Crystal record: BaAl2S4 (Cccm)

The starting structure is a calculated one from the Alexandria database (agm005931552).

How was it computed?
We optimised the atoms and lattice with plane-wave r2SCAN in our DFT code, keeping the symmetry. We then ran the hybrid HSE06 (our DFT code) on the result. For comparison we relaxed it with PBEsol (our DFT code).

Computing times, on virtual CPUs of a shared AMD EPYC server
Method | k-points | One run
r2SCAN (our DFT code) | 5×5×3 | 50 s on 1 CPU
PBEsol (our DFT code) | 5×5×3 | 23 s on 1 CPU
MS0 (VASP) | 5×5×3 | not given
r2SCAN+D4 (our DFT code) | 5×5×3 | 23 s on 1 CPU
HSE06 (our DFT code) | 3×3×2 | 46 s on 1 CPU
DD-RSH-CAM (our DFT code) | 3×3×2 | 78 s on 1 CPU
One run is the wall time to compute the 14-atom cell from scratch, at fixed geometry with those k-points, plus any analysis of its bands, orbitals and charges, which differs between methods. One run of DD-RSH-CAM (our DFT code) leaves out the run for its permittivity.

The formation energy's elemental references include the S8 molecule. For the thermal conductivity, force constants were fitted to randomly displaced supercells, with k-meshes of their own, for the phonons' Boltzmann equation with three-phonon, four-phonon and isotope scattering. The crystal is perfect, ordered and at its 0 K volume, and conduction and scattering by electrons are left out. With r2SCAN or PBEsol, half of about 90 measured crystals came within a fifth and nine in ten within a factor of 2, not counting the softest and most anharmonic, for which no value is given. A learned potential lacks long-range dipole forces, and is typically 10 to 25% from DFT.

Where are the atoms?
Orthorhombic, Cccm (No. 66), with a = 5.928 Å, b = 11.018 Å, c = 11.062 Å
Al 8l (0.001, 0.7418, 0)
S 8k (1/4, 1/4, 0.3453), 8l (0.237, 0.0954, 0)
Ba 4a (0, 0, 1/4)

What does the calculation predict?
Method | Band gap (eV) | Formation energy (eV/atom) | Volume per atom (Å³) | Mean lattice thermal conductivity at 300 K (W/(m K))
r2SCAN | 4.16 | −1.760 | 25.80 | 5.00
HSE06 | 4.82 | n/a | n/a | n/a
PBEsol | 3.67 | −1.525 | 24.80 | 4.12

In r2SCAN the gap is direct; the valence edge is mainly S p; the conduction edge is mainly Ba d. Local-orbital vdW-DF2 in the program SIESTA disagrees on the volume per atom, giving 27.67 Å³.

What is known of its stability?
At 0 K, r2SCAN finds no imaginary vibration at the zone centre.